Computed properties of La2ScSn2 (Immm)

La2ScSn2 was modelled from La2ScGe2 (Immm) by replacing Ge by Sn.

Method
Our DFT code relaxed the cell in r2SCAN, with our DFT code's soft PAW datasets, plane waves to 500 eV, Gaussian smearing of 0.1 eV. A copy was also relaxed with the hybrid HSE06 (our DFT code).

Computing times, on virtual CPUs of a shared AMD EPYC server
Method | k-points | One run
r2SCAN (our DFT code) | 11×11×11 | 1.7 min on 1 CPU
mBEEF (VASP) | 11×11×11 | not given
r2SCAN+SOC (our DFT code) | 11×11×11 | 2.2 min on 4 CPUs
HSE06 (our DFT code) | 9×9×9 | 45 s on 12 CPUs
One run is the wall time to compute the 5-atom cell from scratch, at fixed geometry with those k-points, plus any analysis of its bands, orbitals and charges, which differs between methods.

The plasma energy is the unscreened one, from the bands' slopes on the Fermi surface, which was sampled on a fine grid of its own, and not on the k-mesh. It is not the plasmon's energy, which is shifted by transitions between bands. Among metals that have been measured, Drude fits to optical data mostly come within 10% of such values for simple and noble metals. They are up to about 40% lower for transition metals and their compounds, and lower still for strongly correlated ones. The mean over directions is a root mean square. The resistivity is only the part that phonons cause in a perfect, ordered crystal, by the Boltzmann equation with harmonic phonons and no thermal expansion. In tests, half of 74 compounds measured 1.1 to 2 times r2SCAN's value, or 1.2 to 2.1 times PBEsol's, in part from their defects. A quarter measured more, carbides often several times as much, and a few about a third less than was computed. The mean over directions is the inverse of the mean conductivity, and is near a polycrystal's value. HSE06 tends to make a metal's bands too wide and its moments too large, so a GGA is often nearer to measurement.

Structure
The crystal is orthorhombic (Immm). Its primitive cell in extended XYZ format, in Å:
5
Lattice="-2.3271 3.3027 5.0039 2.3271 -3.3027 5.0039 2.3271 3.3027 -5.0039" pbc="T T T"
Sc 2.327 0 0
Sn 0 1.801 0
Sn 0 4.805 0
La 0 0 2.983
La 0 0 7.024

Stability
At 0 K, r2SCAN finds no imaginary vibration in a supercell of 320 atoms, though the machine-learned potential PET-OMAD-S finds it unstable, with imaginary vibration at the zone centre (down to 41i cm⁻¹).

Properties
Property | Method and value
Formation energy (eV/atom) | r2SCAN gives −0.794, HSE06 gives −0.824
Volume per atom (Å³) | r2SCAN gives 30.77, HSE06 gives 30.56
Resistivity from phonons at 300 K (mean over directions), in μΩ cm | r2SCAN gives 60.4
Drude plasma energy (mean over directions), in eV | r2SCAN gives 2.32

It has no band gap in r2SCAN, and the states at the Fermi level are mainly La d and Sc d. It has none in HSE06 either.